Mg6PtAg (I4/mmm)

This crystal was built from Mg6RhAg (I4/mmm) by replacing Rh by Pt.

The geometry is from r2SCAN (our DFT code, 500 eV cutoff) under symmetry constraints. Values from the hybrid HSE06 (our DFT code), PBEsol (our DFT code) and the machine-learned potential PET-OMat-S follow a separate relaxation.

Computing times, on virtual CPUs of a shared AMD EPYC server
Method | k-points | One run
r2SCAN (our DFT code) | 8×8×8 | 40 s on 1 CPU
r2SCAN (VASP) | 8×8×8 | not given
PBEsol (our DFT code) | 8×8×8 | 31 s on 1 CPU
MN12-L (VASP) | 8×8×8 | not given
r2SCAN+rVV10 (VASP) | 8×8×8 | not given
HISS+SOC (our DFT code) | 7×7×7 | 2.1 min on 16 CPUs
HSE06 (our DFT code) | 7×7×7 | 31 s on 8 CPUs
PET-OMat-S | n/a | under 1 s on 1 CPU
One run is the wall time to compute the 8-atom cell from scratch, at fixed geometry with those k-points, plus any analysis of its bands, orbitals and charges, which differs between methods.

A machine-learned potential finds that this structure, once disturbed, distorts and gains at least 6 meV per atom. HSE06 tends to make a metal's bands too wide and its moments too large, so a GGA is often nearer to measurement. The density of states is a broadened average over interpolated bands, and can be 20% or more from the value at the Fermi level itself.

The crystal is tetragonal (I4/mmm). Its primitive cell in POSCAR format:
Mg6PtAg
1.0
-4.7199 0 0
0 4.7199 0
2.36 -2.36 -6.8937
Mg Pt Ag
6 1 1
Direct
0.7554 0.7554 0.5108
0.2446 0.2446 0.4892
0.893 0.393 0.786
0.107 0.607 0.214
0.393 0.893 0.786
0.607 0.107 0.214
0 0 0
0.5 0.5 0

Formation energy (eV/atom): r2SCAN gives −0.308, HSE06 gives −0.328, PBEsol gives −0.288, PET-OMat-S gives −0.298
Volume per atom (Å³): r2SCAN gives 19.20, HSE06 gives 19.44, PBEsol gives 19.09, PET-OMat-S gives 19.51
Bulk modulus (GPa): PBEsol gives 55, PET-OMat-S gives 51
Density of states at E_F (states/eV per atom): r2SCAN gives 0.26, HSE06 gives 0.24, PBEsol gives 0.28
Highest phonon at Γ (cm⁻¹): HSE06 gives 276, PBEsol gives 274, PET-OMat-S gives 271

It has no band gap in r2SCAN. It has none in HISS+SOC or HSE06 either.

At 0 K, PBEsol finds no imaginary vibration at the zone centre, though PET-OMat-S finds it unstable, with imaginary vibration in a supercell of 64 atoms (down to 36i cm⁻¹).